Ti5Rh3 (P4/mmm)

The starting structure is a calculated one from the Alexandria database (agm003290661).

Structure relaxed by r2SCAN in our DFT code. Also run on that structure: the hybrid HSE06 (our DFT code) and PBEsol+SOC (VASP). Relaxed separately: PBEsol (our DFT code).

Computing times, on virtual CPUs of a shared AMD EPYC server
Method | k-points | One run
r2SCAN (our DFT code) | 12×12×3 | 49 s on 1 CPU
r2SCAN (GPAW) | 12×12×3 | not given
PBEsol (our DFT code) | 12×12×3 | 30 s on 1 CPU
PBEsol+SOC (VASP) | 12×12×3 | not given
r2SCAN+rVV10 (VASP) | 12×12×3 | not given
HSE06 (our DFT code) | 10×10×3 | 49 s on 6 CPUs
One run is the wall time to compute the 8-atom cell from scratch, at fixed geometry with those k-points, plus any analysis of its bands, orbitals and charges, which differs between methods.

The resistivity is only the part that phonons cause in a perfect, ordered crystal, by the Boltzmann equation with harmonic phonons and no thermal expansion. In tests, half of 74 compounds measured 1.1 to 2 times r2SCAN's value, or 1.2 to 2.1 times PBEsol's, in part from their defects. A quarter measured more, carbides often several times as much, and a few about a third less than was computed. The mean over directions is the inverse of the mean conductivity, and is near a polycrystal's value. HSE06 tends to make a metal's bands too wide and its moments too large, so a GGA is often nearer to measurement. The density of states is a broadened average over interpolated bands, and can be 20% or more from the value at the Fermi level itself.

The crystal is tetragonal (P4/mmm). Its primitive cell in POSCAR format:
Ti5Rh3
1.0
3.0707 0 0
0 3.0707 0
0 0 12.8286
Ti Rh
5 3
Direct
0 0 0
0 0 0.2438
0 0 0.7562
0.5 0.5 0.377
0.5 0.5 0.623
0 0 0.5
0.5 0.5 0.1177
0.5 0.5 0.8823

At 0 K, PBEsol finds no imaginary vibration in a supercell of 256 atoms.

Formation energy (eV/atom): r2SCAN gives −0.703, PBEsol gives −0.657
Volume per atom (Å³): r2SCAN gives 15.12, PBEsol gives 14.78
Resistivity from phonons at 300 K (mean over directions), in μΩ cm: PBEsol gives 48.3
Bulk modulus (GPa): PBEsol gives 181
Density of states at E_F (states/eV per atom): r2SCAN gives 0.69, HSE06 gives 0.46, PBEsol gives 0.78, PBEsol+SOC gives 0.79
Shear modulus (GPa): PBEsol gives 66

It has no band gap in r2SCAN, and the states at the Fermi level are mainly Ti d and Rh d. It has none in HSE06 either. VdW-DF2 in the program VASP disagrees on the volume per atom, giving 16.22 Å³.